Relaxed structures: C14H24Si2

In C14H24Si2, every Si atom was replaced by Ge, Sn or Pb. Each began in the structure of C14H24Si2, and the atoms and the lattice relaxed within its symmetry.

C14H24Si2 (C2/m), relaxed in HSE06+D3 (VASP):
{"group": "C2/m", "cell": {"a": 13.913, "b": 10.518, "c": 5.583, "beta": 107.08}, "sites": [["C", "4h", 0, 0.3678, 0.5], ["C", "4i", 0.0374, 0, 0.4642], ["C", "4i", 0.2402, 0.5, 0.333], ["C", "8j", 0.0443, 0.434, 0.7201], ["C", "8j", 0.1563, 0.1464, 0.1851], ["H", "4h", 0, 0.2648, 0.5], ["H", "4i", 0.1679, 0.5, 0.3731], ["H", "8j", 0.0784, 0.3828, 0.8924], ["H", "8j", 0.1006, 0.1412, 0.0009], ["H", "8j", 0.1412, 0.2307, 0.2823], ["H", "8j", 0.2305, 0.1574, 0.1583], ["H", "8j", 0.2438, 0.4161, 0.2212], ["Si", "4i", 0.1541, 0, 0.3718]]}

C14H24Si2 (C2/m), relaxed in rVV10 (our DFT code):
{"group": "C2/m", "cell": {"a": 13.818, "b": 10.443, "c": 5.528, "beta": 107.2}, "sites": [["C", "4h", 0, 0.3657, 0.5], ["C", "4i", 0.0376, 0, 0.4623], ["C", "4i", 0.2369, 0.5, 0.3316], ["C", "8j", 0.0457, 0.433, 0.7239], ["C", "8j", 0.1568, 0.1491, 0.1771], ["H", "4h", 0, 0.2612, 0.5], ["H", "4i", 0.1636, 0.5, 0.3714], ["H", "8j", 0.0807, 0.381, 0.8988], ["H", "8j", 0.0994, 0.1441, 0.9909], ["H", "8j", 0.1421, 0.2342, 0.2775], ["H", "8j", 0.2315, 0.1605, 0.147], ["H", "8j", 0.2406, 0.415, 0.2179], ["Si", "4i", 0.1553, 0, 0.3673]]}

C14H24Si2 (C2/m), relaxed in r2SCAN+D3(BJ) (our DFT code):
{"group": "C2/m", "cell": {"a": 13.789, "b": 10.448, "c": 5.528, "beta": 107.31}, "sites": [["C", "4h", 0, 0.3667, 0.5], ["C", "4i", 0.0375, 0, 0.4627], ["C", "4i", 0.2381, 0.5, 0.3323], ["C", "8j", 0.045, 0.4334, 0.723], ["C", "8j", 0.1565, 0.1478, 0.1805], ["H", "4h", 0, 0.2629, 0.5], ["H", "4i", 0.165, 0.5, 0.371], ["H", "8j", 0.0795, 0.3819, 0.8974], ["H", "8j", 0.1003, 0.1428, 0.9938], ["H", "8j", 0.1408, 0.2323, 0.279], ["H", "8j", 0.2314, 0.1599, 0.1541], ["H", "8j", 0.2419, 0.4157, 0.2193], ["Si", "4i", 0.1548, 0, 0.3686]]}

C14H24Si2 (C2/m), relaxed in r2SCAN+rVV10 (our DFT code):
{"group": "C2/m", "cell": {"a": 13.777, "b": 10.445, "c": 5.527, "beta": 107.46}, "sites": [["C", "4h", 0, 0.3665, 0.5], ["C", "4i", 0.0375, 0, 0.4629], ["C", "4i", 0.2377, 0.5, 0.3292], ["C", "8j", 0.0449, 0.4334, 0.7237], ["C", "8j", 0.1571, 0.1481, 0.1822], ["H", "4h", 0, 0.2626, 0.5], ["H", "4i", 0.1642, 0.5, 0.3666], ["H", "8j", 0.0793, 0.3818, 0.8986], ["H", "8j", 0.1011, 0.143, 0.9943], ["H", "8j", 0.1409, 0.2325, 0.2806], ["H", "8j", 0.2324, 0.1606, 0.1577], ["H", "8j", 0.2417, 0.4156, 0.2163], ["Si", "4i", 0.1553, 0, 0.37]]}

C14H24Ge2 (C2/m), relaxed in HSE06+D3 (VASP):
{"group": "C2/m", "cell": {"a": 14.101, "b": 10.607, "c": 5.614, "beta": 107.26}, "sites": [["C", "4h", 0, 0.3688, 0.5], ["C", "4i", 0.0365, 0, 0.4633], ["C", "4i", 0.2357, 0.5, 0.3268], ["C", "8j", 0.044, 0.4345, 0.719], ["C", "8j", 0.1563, 0.1517, 0.1728], ["Ge", "4i", 0.1557, 0, 0.366], ["H", "4h", 0, 0.2666, 0.5], ["H", "4i", 0.1648, 0.5, 0.3673], ["H", "8j", 0.0779, 0.3838, 0.8906], ["H", "8j", 0.1037, 0.1425, 0.987], ["H", "8j", 0.1365, 0.233, 0.2666], ["H", "8j", 0.2305, 0.1661, 0.1555], ["H", "8j", 0.2403, 0.4166, 0.2177]]}

C14H24Ge2 (C2/m), relaxed in rVV10 (our DFT code):
{"group": "C2/m", "cell": {"a": 13.989, "b": 10.551, "c": 5.562, "beta": 107.35}, "sites": [["C", "4h", 0, 0.367, 0.5], ["C", "4i", 0.0365, 0, 0.4604], ["C", "4i", 0.2316, 0.5, 0.3246], ["C", "8j", 0.0457, 0.4336, 0.7224], ["C", "8j", 0.1569, 0.1552, 0.1613], ["Ge", "4i", 0.1575, 0, 0.3593], ["H", "4h", 0, 0.2635, 0.5], ["H", "4i", 0.1593, 0.5, 0.3641], ["H", "8j", 0.0807, 0.3823, 0.8963], ["H", "8j", 0.1031, 0.1452, 0.973], ["H", "8j", 0.1362, 0.2366, 0.2581], ["H", "8j", 0.2321, 0.1707, 0.1435], ["H", "8j", 0.237, 0.4156, 0.215]]}

C14H24Ge2 (C2/m), relaxed in r2SCAN+D3(BJ) (our DFT code):
{"group": "C2/m", "cell": {"a": 13.944, "b": 10.549, "c": 5.56, "beta": 107.44}, "sites": [["C", "4h", 0, 0.3679, 0.5], ["C", "4i", 0.0365, 0, 0.4612], ["C", "4i", 0.2336, 0.5, 0.3261], ["C", "8j", 0.0449, 0.4341, 0.7218], ["C", "8j", 0.1568, 0.1531, 0.1677], ["Ge", "4i", 0.1566, 0, 0.3621], ["H", "4h", 0, 0.265, 0.5], ["H", "4i", 0.1615, 0.5, 0.3647], ["H", "8j", 0.0792, 0.383, 0.8952], ["H", "8j", 0.1034, 0.1442, 0.9797], ["H", "8j", 0.1366, 0.2343, 0.2638], ["H", "8j", 0.2319, 0.1682, 0.1508], ["H", "8j", 0.2388, 0.4162, 0.2166]]}

C14H24Ge2 (C2/m), relaxed in r2SCAN+rVV10 (our DFT code):
{"group": "C2/m", "cell": {"a": 13.916, "b": 10.541, "c": 5.549, "beta": 107.52}, "sites": [["C", "4h", 0, 0.3677, 0.5], ["C", "4i", 0.0366, 0, 0.4609], ["C", "4i", 0.2332, 0.5, 0.3238], ["C", "8j", 0.045, 0.434, 0.7225], ["C", "8j", 0.1573, 0.1535, 0.1681], ["Ge", "4i", 0.1571, 0, 0.3623], ["H", "4h", 0, 0.2647, 0.5], ["H", "4i", 0.1606, 0.5, 0.3611], ["H", "8j", 0.0794, 0.3829, 0.8967], ["H", "8j", 0.1045, 0.1443, 0.9784], ["H", "8j", 0.136, 0.2344, 0.2635], ["H", "8j", 0.2329, 0.1696, 0.1539], ["H", "8j", 0.2388, 0.4161, 0.2142]]}

C14H24Sn2 (C2/m), relaxed in HSE06+D3 (VASP):
{"group": "C2/m", "cell": {"a": 14.572, "b": 10.911, "c": 5.743, "beta": 107.57}, "sites": [["C", "4h", 0, 0.3724, 0.5], ["C", "4i", 0.035, 0, 0.4624], ["C", "4i", 0.2248, 0.5, 0.3118], ["C", "8j", 0.0435, 0.4363, 0.7142], ["C", "8j", 0.157, 0.163, 0.1453], ["H", "4h", 0, 0.273, 0.5], ["H", "4i", 0.1553, 0.5, 0.346], ["H", "8j", 0.077, 0.387, 0.882], ["H", "8j", 0.1125, 0.1478, 0.9575], ["H", "8j", 0.127, 0.2376, 0.2256], ["H", "8j", 0.2298, 0.1869, 0.1476], ["H", "8j", 0.2307, 0.4189, 0.207], ["Sn", "4i", 0.1607, 0, 0.3537]]}

C14H24Sn2 (C2/m), relaxed in rVV10 (our DFT code):
{"group": "C2/m", "cell": {"a": 14.54, "b": 10.923, "c": 5.655, "beta": 107.72}, "sites": [["C", "4h", 0, 0.3714, 0.5], ["C", "4i", 0.0347, 0, 0.4594], ["C", "4i", 0.2212, 0.5, 0.312], ["C", "8j", 0.0447, 0.4359, 0.7191], ["C", "8j", 0.1545, 0.1668, 0.1289], ["H", "4h", 0, 0.2715, 0.5], ["H", "4i", 0.1515, 0.5, 0.3486], ["H", "8j", 0.0791, 0.3863, 0.8904], ["H", "8j", 0.1062, 0.1524, 0.9398], ["H", "8j", 0.1269, 0.2408, 0.2197], ["H", "8j", 0.2271, 0.1898, 0.1235], ["H", "8j", 0.2274, 0.4182, 0.206], ["Sn", "4i", 0.1611, 0, 0.3426]]}

C14H24Sn2 (C2/m), relaxed in r2SCAN+D3(BJ) (our DFT code):
{"group": "C2/m", "cell": {"a": 14.395, "b": 10.889, "c": 5.675, "beta": 107.62}, "sites": [["C", "4h", 0, 0.3719, 0.5], ["C", "4i", 0.035, 0, 0.4601], ["C", "4i", 0.223, 0.5, 0.305], ["C", "8j", 0.0457, 0.4361, 0.7161], ["C", "8j", 0.1588, 0.1651, 0.1427], ["H", "4h", 0, 0.2723, 0.5], ["H", "4i", 0.1516, 0.5, 0.3338], ["H", "8j", 0.0808, 0.3867, 0.8852], ["H", "8j", 0.1151, 0.1505, 0.9514], ["H", "8j", 0.1269, 0.2382, 0.224], ["H", "8j", 0.2305, 0.4187, 0.2009], ["H", "8j", 0.2327, 0.1909, 0.1495], ["Sn", "4i", 0.1627, 0, 0.3508]]}

C14H24Sn2 (C2/m), relaxed in r2SCAN+rVV10 (our DFT code):
{"group": "C2/m", "cell": {"a": 14.362, "b": 10.899, "c": 5.657, "beta": 107.75}, "sites": [["C", "4h", 0, 0.3719, 0.5], ["C", "4i", 0.0348, 0, 0.459], ["C", "4i", 0.2227, 0.5, 0.3051], ["C", "8j", 0.0455, 0.4361, 0.7175], ["C", "8j", 0.1585, 0.1654, 0.1408], ["H", "4h", 0, 0.2723, 0.5], ["H", "4i", 0.1509, 0.5, 0.3332], ["H", "8j", 0.0804, 0.3867, 0.8877], ["H", "8j", 0.1142, 0.1513, 0.9484], ["H", "8j", 0.1266, 0.2382, 0.2238], ["H", "8j", 0.2304, 0.4187, 0.2007], ["H", "8j", 0.2326, 0.1913, 0.1477], ["Sn", "4i", 0.1627, 0, 0.3487]]}

C14H24Pb2 (C2/m), relaxed in rVV10 (our DFT code):
{"group": "C2/m", "cell": {"a": 14.423, "b": 11.006, "c": 5.814, "beta": 108.75}, "sites": [["C", "4h", 0, 0.3723, 0.5], ["C", "4i", 0.0323, 0, 0.4515], ["C", "4i", 0.2174, 0.5, 0.3089], ["C", "8j", 0.0505, 0.4364, 0.7114], ["C", "8j", 0.1479, 0.1733, 0.1073], ["H", "4h", 0, 0.273, 0.5], ["H", "4i", 0.1453, 0.5, 0.3328], ["H", "8j", 0.0893, 0.3872, 0.8769], ["H", "8j", 0.107, 0.1509, 0.9182], ["H", "8j", 0.108, 0.2381, 0.1831], ["H", "8j", 0.2214, 0.2066, 0.1262], ["H", "8j", 0.2284, 0.4184, 0.2137], ["Pb", "4i", 0.1632, 0, 0.3261]]}

C14H24Pb2 (C2/m), relaxed in r2SCAN+D3(BJ) (our DFT code):
{"group": "C2/m", "cell": {"a": 14.362, "b": 11.017, "c": 5.77, "beta": 108.42}, "sites": [["C", "4h", 0, 0.3733, 0.5], ["C", "4i", 0.0331, 0, 0.454], ["C", "4i", 0.2193, 0.5, 0.3034], ["C", "8j", 0.0481, 0.4368, 0.7127], ["C", "8j", 0.1533, 0.1709, 0.122], ["H", "4h", 0, 0.2748, 0.5], ["H", "4i", 0.1469, 0.5, 0.3253], ["H", "8j", 0.0851, 0.388, 0.8792], ["H", "8j", 0.1134, 0.1512, 0.9316], ["H", "8j", 0.114, 0.2365, 0.1969], ["H", "8j", 0.2271, 0.2026, 0.1432], ["H", "8j", 0.2301, 0.4192, 0.2072], ["Pb", "4i", 0.1644, 0, 0.3347]]}

C14H24Pb2 (C2/m), relaxed in r2SCAN+rVV10 (our DFT code):
{"group": "C2/m", "cell": {"a": 14.319, "b": 11.036, "c": 5.746, "beta": 108.47}, "sites": [["C", "4h", 0, 0.3735, 0.5], ["C", "4i", 0.0329, 0, 0.4528], ["C", "4i", 0.2194, 0.5, 0.3027], ["C", "8j", 0.0481, 0.4369, 0.7139], ["C", "8j", 0.1531, 0.1712, 0.1206], ["H", "4h", 0, 0.275, 0.5], ["H", "4i", 0.1464, 0.5, 0.3228], ["H", "8j", 0.0851, 0.3881, 0.8815], ["H", "8j", 0.1133, 0.1521, 0.9287], ["H", "8j", 0.1133, 0.2361, 0.1967], ["H", "8j", 0.2273, 0.2033, 0.1433], ["H", "8j", 0.2308, 0.4193, 0.2066], ["Pb", "4i", 0.1645, 0, 0.3324]]}
